Relaxed structures: KBa2BiO5

Biaxial strain was applied to KBa2BiO5 in the (010) plane. Positive strain is tensile. Indices refer to the conventional cell of the ordered crystal (Immm). The atoms and the rest of the lattice relaxed, so that the only stress is the imposed one.

KBa2BiO5 (Immm), relaxed in PBEsol (our DFT code):
{"group": "Immm", "cell": {"a": 4.278, "b": 6.436, "c": 12.125}, "sites": [["Ba", "4j", 0, 0.5, 0.2232], ["Bi", "2c", 0, 0, 0.5], ["K", "2a", 0, 0, 0], ["O", "2d", 0, 0.5, 0], ["O", "8l", 0, 0.2216, 0.3709]]}

KBa2BiO5 (Immm), relaxed in SG4 (VASP):
{"group": "Immm", "cell": {"a": 4.285, "b": 6.449, "c": 12.122}, "sites": [["Ba", "4j", 0, 0.5, 0.223], ["Bi", "2c", 0, 0, 0.5], ["K", "2a", 0, 0, 0], ["O", "2d", 0, 0.5, 0], ["O", "8l", 0, 0.2214, 0.3707]]}

KBa2BiO5 (Immm), relaxed in LAK (VASP):
{"group": "Immm", "cell": {"a": 4.319, "b": 6.533, "c": 12.344}, "sites": [["Ba", "4j", 0, 0.5, 0.2245], ["Bi", "2c", 0, 0, 0.5], ["K", "2a", 0, 0, 0], ["O", "2d", 0, 0.5, 0], ["O", "8l", 0, 0.2202, 0.3724]]}

KBa2BiO5 (Immm), -0.5% biaxial strain in the (010) plane, relaxed in HSE06 (our DFT code):
{"group": "Immm", "cell": {"a": 4.25, "b": 6.508, "c": 12.079}, "sites": [["Ba", "4j", 0, 0.5, 0.2245], ["Bi", "2c", 0, 0, 0.5], ["K", "2a", 0, 0, 0], ["O", "2d", 0, 0.5, 0], ["O", "8l", 0, 0.2178, 0.3725]]}

KBa2BiO5 (Immm), -0.5% biaxial strain in the (010) plane, relaxed in PBEsol (our DFT code):
{"group": "Immm", "cell": {"a": 4.256, "b": 6.464, "c": 12.064}, "sites": [["Ba", "4j", 0, 0.5, 0.224], ["Bi", "2c", 0, 0, 0.5], ["K", "2a", 0, 0, 0], ["O", "2d", 0, 0.5, 0], ["O", "8l", 0, 0.2211, 0.3707]]}

KBa2BiO5 (Immm), -0.5% biaxial strain in the (010) plane, relaxed in r2SCAN (our DFT code):
{"group": "Immm", "cell": {"a": 4.259, "b": 6.505, "c": 12.159}, "sites": [["Ba", "4j", 0, 0.5, 0.2244], ["Bi", "2c", 0, 0, 0.5], ["K", "2a", 0, 0, 0], ["O", "2d", 0, 0.5, 0], ["O", "8l", 0, 0.2198, 0.3724]]}

KBa2BiO5 (Immm), -0.5% biaxial strain in the (010) plane, relaxed in SG4 (VASP):
{"group": "Immm", "cell": {"a": 4.264, "b": 6.475, "c": 12.061}, "sites": [["Ba", "4j", 0, 0.5, 0.2237], ["Bi", "2c", 0, 0, 0.5], ["K", "2a", 0, 0, 0], ["O", "2d", 0, 0.5, 0], ["O", "8l", 0, 0.2209, 0.3705]]}

KBa2BiO5 (Immm), -0.5% biaxial strain in the (010) plane, relaxed in LAK (VASP):
{"group": "Immm", "cell": {"a": 4.297, "b": 6.558, "c": 12.282}, "sites": [["Ba", "4j", 0, 0.5, 0.2253], ["Bi", "2c", 0, 0, 0.5], ["K", "2a", 0, 0, 0], ["O", "2d", 0, 0.5, 0], ["O", "8l", 0, 0.2198, 0.3722]]}

KBa2BiO5 (Immm), -1% biaxial strain in the (010) plane, relaxed in HSE06 (our DFT code):
{"group": "Immm", "cell": {"a": 4.228, "b": 6.534, "c": 12.018}, "sites": [["Ba", "4j", 0, 0.5, 0.2253], ["Bi", "2c", 0, 0, 0.5], ["K", "2a", 0, 0, 0], ["O", "2d", 0, 0.5, 0], ["O", "8l", 0, 0.2173, 0.3723]]}

KBa2BiO5 (Immm), -1% biaxial strain in the (010) plane, relaxed in PBEsol (our DFT code):
{"group": "Immm", "cell": {"a": 4.235, "b": 6.491, "c": 12.004}, "sites": [["Ba", "4j", 0, 0.5, 0.2247], ["Bi", "2c", 0, 0, 0.5], ["K", "2a", 0, 0, 0], ["O", "2d", 0, 0.5, 0], ["O", "8l", 0, 0.2207, 0.3706]]}

KBa2BiO5 (Immm), -1% biaxial strain in the (010) plane, relaxed in SG4 (VASP):
{"group": "Immm", "cell": {"a": 4.243, "b": 6.503, "c": 12.001}, "sites": [["Ba", "4j", 0, 0.5, 0.2245], ["Bi", "2c", 0, 0, 0.5], ["K", "2a", 0, 0, 0], ["O", "2d", 0, 0.5, 0], ["O", "8l", 0, 0.2205, 0.3703]]}

KBa2BiO5 (Immm), -1% biaxial strain in the (010) plane, relaxed in LAK (VASP):
{"group": "Immm", "cell": {"a": 4.276, "b": 6.585, "c": 12.221}, "sites": [["Ba", "4j", 0, 0.5, 0.2262], ["Bi", "2c", 0, 0, 0.5], ["K", "2a", 0, 0, 0], ["O", "2d", 0, 0.5, 0], ["O", "8l", 0, 0.2194, 0.3721]]}

KBa2BiO5 (Immm), -1.5% biaxial strain in the (010) plane, relaxed in HSE06 (our DFT code):
{"group": "Immm", "cell": {"a": 4.207, "b": 6.561, "c": 11.958}, "sites": [["Ba", "4j", 0, 0.5, 0.2261], ["Bi", "2c", 0, 0, 0.5], ["K", "2a", 0, 0, 0], ["O", "2d", 0, 0.5, 0], ["O", "8l", 0, 0.2169, 0.3721]]}

KBa2BiO5 (Immm), -1.5% biaxial strain in the (010) plane, relaxed in PBEsol (our DFT code):
{"group": "Immm", "cell": {"a": 4.214, "b": 6.52, "c": 11.943}, "sites": [["Ba", "4j", 0, 0.5, 0.2255], ["Bi", "2c", 0, 0, 0.5], ["K", "2a", 0, 0, 0], ["O", "2d", 0, 0.5, 0], ["O", "8l", 0, 0.2202, 0.3704]]}

KBa2BiO5 (Immm), -1.5% biaxial strain in the (010) plane, relaxed in r2SCAN (our DFT code):
{"group": "Immm", "cell": {"a": 4.216, "b": 6.562, "c": 12.037}, "sites": [["Ba", "4j", 0, 0.5, 0.2261], ["Bi", "2c", 0, 0, 0.5], ["K", "2a", 0, 0, 0], ["O", "2d", 0, 0.5, 0], ["O", "8l", 0, 0.2189, 0.372]]}

KBa2BiO5 (Immm), -1.5% biaxial strain in the (010) plane, relaxed in SG4 (VASP):
{"group": "Immm", "cell": {"a": 4.221, "b": 6.531, "c": 11.94}, "sites": [["Ba", "4j", 0, 0.5, 0.2253], ["Bi", "2c", 0, 0, 0.5], ["K", "2a", 0, 0, 0], ["O", "2d", 0, 0.5, 0], ["O", "8l", 0, 0.22, 0.3701]]}

KBa2BiO5 (Immm), -1.5% biaxial strain in the (010) plane, relaxed in LAK (VASP):
{"group": "Immm", "cell": {"a": 4.254, "b": 6.613, "c": 12.159}, "sites": [["Ba", "4j", 0, 0.5, 0.227], ["Bi", "2c", 0, 0, 0.5], ["K", "2a", 0, 0, 0], ["O", "2d", 0, 0.5, 0], ["O", "8l", 0, 0.2189, 0.3719]]}

KBa2BiO5 (Immm), -1.5% biaxial strain in the (010) plane, other dimensions held, relaxed in HSE06 (our DFT code):
{"group": "Immm", "cell": {"a": 4.207, "b": 6.483, "c": 11.958}, "sites": [["Ba", "4j", 0, 0.5, 0.2255], ["Bi", "2c", 0, 0, 0.5], ["K", "2a", 0, 0, 0], ["O", "2d", 0, 0.5, 0], ["O", "8l", 0, 0.2188, 0.3724]]}

KBa2BiO5 (Immm), -1.5% biaxial strain in the (010) plane, other dimensions held, relaxed in PBEsol (our DFT code):
{"group": "Immm", "cell": {"a": 4.214, "b": 6.436, "c": 11.943}, "sites": [["Ba", "4j", 0, 0.5, 0.2248], ["Bi", "2c", 0, 0, 0.5], ["K", "2a", 0, 0, 0], ["O", "2d", 0, 0.5, 0], ["O", "8l", 0, 0.2223, 0.3707]]}

KBa2BiO5 (Immm), -1.5% biaxial strain in the (010) plane, other dimensions held, relaxed in r2SCAN (our DFT code):
{"group": "Immm", "cell": {"a": 4.216, "b": 6.479, "c": 12.037}, "sites": [["Ba", "4j", 0, 0.5, 0.2254], ["Bi", "2c", 0, 0, 0.5], ["K", "2a", 0, 0, 0], ["O", "2d", 0, 0.5, 0], ["O", "8l", 0, 0.2209, 0.3723]]}

KBa2BiO5 (Immm), -1.5% biaxial strain in the (010) plane, other dimensions held, relaxed in SG4 (VASP):
{"group": "Immm", "cell": {"a": 4.221, "b": 6.449, "c": 11.94}, "sites": [["Ba", "4j", 0, 0.5, 0.2246], ["Bi", "2c", 0, 0, 0.5], ["K", "2a", 0, 0, 0], ["O", "2d", 0, 0.5, 0], ["O", "8l", 0, 0.222, 0.3705]]}

KBa2BiO5 (Immm), -1.5% biaxial strain in the (010) plane, other dimensions held, relaxed in LAK (VASP):
{"group": "Immm", "cell": {"a": 4.254, "b": 6.533, "c": 12.159}, "sites": [["Ba", "4j", 0, 0.5, 0.2262], ["Bi", "2c", 0, 0, 0.5], ["K", "2a", 0, 0, 0], ["O", "2d", 0, 0.5, 0], ["O", "8l", 0, 0.2208, 0.3722]]}
